Trigonal Sc6Sn2S from first principles

Sc6Sn2S was built from Sc6Sn2O (P-3m1) by replacing O by S.

r2SCAN: meta-GGA DFT (VASP), gave the structure
HSE06: hybrid DFT (VASP), at the r2SCAN geometry
PBEsol: plane-wave DFT (VASP), relaxed for itself
SevenNet-0: machine-learned potential, relaxed for itself

Computing times, on virtual CPUs of a shared Intel Xeon server
Method | k-points | One run
r2SCAN (VASP) | 6×6×6 | not given
r2SCAN (GPAW) | 6×6×6 | 3 h on 8 CPUs
PBEsol (VASP) | 6×6×6 | not given
r2SCAN+rVV10 (VASP) | 6×6×6 | not given
HSE06 (VASP) | 6×6×6 | not given
SevenNet-0 | n/a | under 1 s on 1 CPU
One run is the wall time to compute the 9-atom cell from scratch, at fixed geometry with those k-points, plus any analysis of its bands, orbitals and charges, which differs between methods. HSE06 (VASP) takes its exact exchange from every second k-point along each axis.

The formation energy's elemental references include the S8 molecule. HSE06 tends to make a metal's bands too wide and its moments too large, so a GGA is often nearer to measurement. The density of states is a broadened average over interpolated bands, and can be 20% or more from the value at the Fermi level itself. A review of the runs doubts the density of states from HSE06 (VASP), as the average over energy may be far from the value at the Fermi level itself, and can even change the other way.

data_Sc6Sn2S
_symmetry_space_group_name_H-M 'P-3m1'
_symmetry_Int_Tables_number 164
_cell_length_a 6.538
_cell_length_b 6.538
_cell_length_c 5.349
_cell_angle_alpha 90
_cell_angle_beta 90
_cell_angle_gamma 120
loop_
_atom_site_label
_atom_site_fract_x
_atom_site_fract_y
_atom_site_fract_z
S1 0 0 0
Sc1 0.1779 0.3558 0.263
Sn1 0.6667 0.3333 0.2439

Method | Formation energy (eV/atom) | Volume per atom (Å³) | Bulk modulus (GPa) | Density of states at E_F (states/eV per atom)
r2SCAN | −0.826 | 22.00 | n/a | 0.93
HSE06 | n/a | n/a | n/a | 0.57
PBEsol | −0.817 | 21.19 | n/a | 1.00
SevenNet-0 | −0.810 | 22.10 | 77 | n/a

It has no band gap in r2SCAN, and the states at the Fermi level are mainly Sc d. It has none in HSE06 either.

At 0 K, SevenNet-0 finds it unstable, with imaginary vibration at the zone centre (down to 47i cm⁻¹).